Relaxed structures: AgZn2MnS4

In AgZn2MnS4, one S atom in 16 was replaced by Se, Br or Sb. All runs used one cell of 32 atoms, in which the atoms and the lattice relaxed.

AgZn2MnS4 (I-42m), spin-polarized, relaxed in PBEsol:
{"group": "I-42m", "cell": {"a": 5.335, "c": 11.113}, "sites": [["Ag", "2a", 0, 0, 0], ["Mn", "2b", 0, 0, 0.5], ["S", "8i", 0.2342, 0.2342, 0.6295], ["Zn", "4d", 0, 0.5, 0.25]]}

Se substituting for S in AgZn2MnS4 (I-42m), 1 in 16, spin-polarized, relaxed in PBEsol:
32
Lattice="5.3356 -5.3356 -0.0024 -5.3635 -5.3635 0 -0.0115 -5.352 -11.1533" pbc="T T T"
Ag 5.306 -10.67 -11.152
Mn 2.665 -8.029 -11.152
S -1.446 -12.118 -9.727
S -3.946 -9.282 -9.731
S 1.39 -9.281 -9.727
S -1.446 -6.781 -9.731
Zn -0.012 -13.35 -8.396
Zn -2.667 -10.671 -8.398
Zn 2.623 -10.715 -8.396
Zn -0.056 -8.06 -8.398
S 4.089 -9.452 -7.103
S 1.226 -11.953 -7.03
S -1.28 -9.447 -7.016
Se 1.253 -6.617 -6.942
Mn -0.023 -10.704 -5.577
Ag -2.698 -8.029 -5.571
Ag 2.786 -8.15 -5.506
Mn -0.109 -5.255 -5.516
S 1.224 -9.457 -4.12
S -1.291 -6.605 -4.118
S 4.093 -6.588 -4.12
S 1.241 -4.072 -4.118
Zn -0.022 -8.024 -2.796
Zn -2.702 -5.363 -2.76
Zn 2.66 -5.341 -2.796
Zn 0 -2.661 -2.76
S -1.45 -9.277 -1.462
S 1.402 -6.766 -1.467
S -3.95 -6.777 -1.417
S -1.433 -3.931 -1.447
Mn 2.648 -8.012 -0.023
Ag -0.009 -5.355 -0.018

Br substituting for S in AgZn2MnS4 (I-42m), 1 in 16, spin-polarized, relaxed in PBEsol:
32
Lattice="5.3636 -5.3636 -0.0065 -5.3764 -5.3764 0 0.0004 -5.3767 -11.2091" pbc="T T T"
S -1.407 -12.174 -9.795
S -3.959 -9.313 -9.782
S 1.421 -9.346 -9.795
S -1.439 -6.793 -9.782
Zn -2.54 -10.625 -8.559
Zn -0.128 -8.213 -8.559
Zn 0.004 -13.411 -8.43
Zn 2.658 -10.757 -8.43
S 4.115 -9.491 -7.163
S 1.241 -11.993 -7.085
S -1.289 -9.464 -7.027
Br 1.311 -6.687 -7.049
Mn 0.005 -10.758 -5.606
Ag -2.732 -8.021 -5.599
Mn -0.136 -5.24 -5.471
Ag 2.96 -8.336 -5.37
S 1.217 -9.491 -4.126
S -1.315 -6.645 -4.11
S 4.115 -6.593 -4.126
S 1.269 -4.061 -4.11
Zn -0.026 -8.05 -2.796
Zn -2.719 -5.376 -2.769
Zn 2.673 -5.35 -2.796
Zn -0.001 -2.657 -2.769
S -1.442 -9.311 -1.454
S 1.413 -6.789 -1.486
S -1.441 -3.935 -1.465
S -3.967 -6.786 -1.418
Ag -0.008 -5.368 -0.054
Mn -2.697 -8.056 -0.014
Mn 2.663 -8.04 -0.038
Ag 5.346 -5.346 -0.007

Sb substituting for S in AgZn2MnS4 (I-42m), 1 in 16, spin-polarized, relaxed in PBEsol:
32
Lattice="5.3421 -5.3421 -0.0125 -5.4209 -5.4209 0 -0.0264 -5.3945 -11.131" pbc="T T T"
S -1.499 -12.201 -9.728
S -4.011 -9.356 -9.738
S 1.359 -9.343 -9.728
S -1.486 -6.831 -9.738
Zn -0.059 -13.423 -8.403
Zn 2.582 -10.782 -8.403
Zn -2.667 -10.696 -8.441
Zn -0.146 -8.175 -8.441
S 4.09 -9.511 -7.134
S 1.191 -12.032 -7.043
S -1.33 -9.511 -6.99
Sb 1.201 -6.622 -6.812
Mn -0.057 -10.785 -5.581
Ag -2.758 -8.084 -5.55
Ag 2.861 -8.282 -5.428
Mn -0.252 -5.169 -5.397
S 1.186 -9.513 -4.118
S -1.319 -6.657 -4.109
S 4.092 -6.607 -4.118
S 1.236 -4.102 -4.109
Zn -0.046 -8.085 -2.785
Zn -2.74 -5.408 -2.75
Zn 2.664 -5.375 -2.785
Zn -0.013 -2.68 -2.75
S -1.496 -9.346 -1.485
S 1.386 -6.807 -1.472
S -1.455 -3.966 -1.451
S -4.003 -6.839 -1.439
Ag -0.09 -10.752 -0.022
Mn -2.737 -8.105 -0.016
Mn 2.632 -8.053 -0.043
Ag -0.026 -5.395 -0.036
